Relaxed structures: B4N3P

In B4N3P, every B atom was replaced by Al or Ga. Each began in the structure of B4N3P, and the atoms and the lattice relaxed within its symmetry.

Ga4N3P (Pmm2), unstable to distortion according to a learned potential, relaxed in PBE+D3(BJ) (VASP):
{"group": "Pmm2", "cell": {"a": 3.402, "b": 5.999, "c": 5.925}, "sites": [["Ga", "1a", 0, 0, 0.5501], ["Ga", "1b", 0, 0.5, 0.1598], ["Ga", "1c", 0.5, 0, 0.9727], ["Ga", "1d", 0.5, 0.5, 0.6521], ["N", "1b", 0, 0.5, 0.8188], ["N", "1c", 0.5, 0, 0.6696], ["N", "1d", 0.5, 0.5, 0.3256], ["P", "1a", 0, 0, 0.1847]]}
